Crystal record: NaBaAgSnS4 (I-4)

The starting structure is a calculated one from the Open Quantum Materials Database.

How was it computed?
We optimised the atoms and lattice with plane-wave r2SCAN in our DFT code, keeping the symmetry. We then ran the hybrid HSE06 (VASP) on the result. For comparison we relaxed it with PBEsol (our DFT code).

Computing times, on virtual CPUs of a shared AMD EPYC server
Method | k-points | One run
r2SCAN (our DFT code) | 5×5×5 | 64 s on 1 CPU
PBEsol (our DFT code) | 5×5×5 | 30 s on 1 CPU
r2SCAN+D3(BJ) (GPAW) | 5×5×5 | not given
mTASK (VASP) | 5×5×5 | not given
HSE06 (VASP) | 3×3×3 | not given
DD-PBE0+SOC (our DFT code) | 3×3×3 | 2.8 min on 2 CPUs
One run is the wall time to compute the 8-atom cell from scratch, at fixed geometry with those k-points, plus any analysis of its bands, orbitals and charges, which differs between methods. One run of DD-PBE0+SOC (our DFT code) leaves out the run for its permittivity.

The formation energy's elemental references include the S8 molecule.

Where are the atoms?
The crystal is tetragonal (I-4). Its primitive cell in JSON:
{"lattice_angstrom": [[-3.5608, 3.5608, 4.0767], [3.5608, -3.5608, 4.0767], [3.5608, 3.5608, -4.0767]], "species": ["Na", "S", "S", "S", "S", "Ag", "Sn", "Ba"], "fractional": [[0.0, 0.0, 0.0], [0.7119, 0.2272, 0.1065], [0.3946, 0.2881, 0.5153], [0.1207, 0.6054, 0.8935], [0.7728, 0.8793, 0.4847], [0.5, 0.5, 0.0], [0.75, 0.25, 0.5], [0.25, 0.75, 0.5]]}

What is known of its stability?
At 0 K, r2SCAN finds no imaginary vibration at the zone centre, though the machine-learned potential PET-OMat-S finds it unstable against strain.

What does the calculation predict?
Property | r2SCAN | HSE06 | PBEsol
Band gap (eV) | 1.64 | 2.29 | 1.05
Formation energy (eV/atom) | −1.183 | n/a | −1.007
Volume per atom (Å³) | 25.84 | n/a | 24.92
Mean static permittivity | 11.0 | n/a | 12.3
Bulk modulus (GPa) | n/a | n/a | 40

In r2SCAN the gap is indirect; the valence edge is mainly S p and Ag d.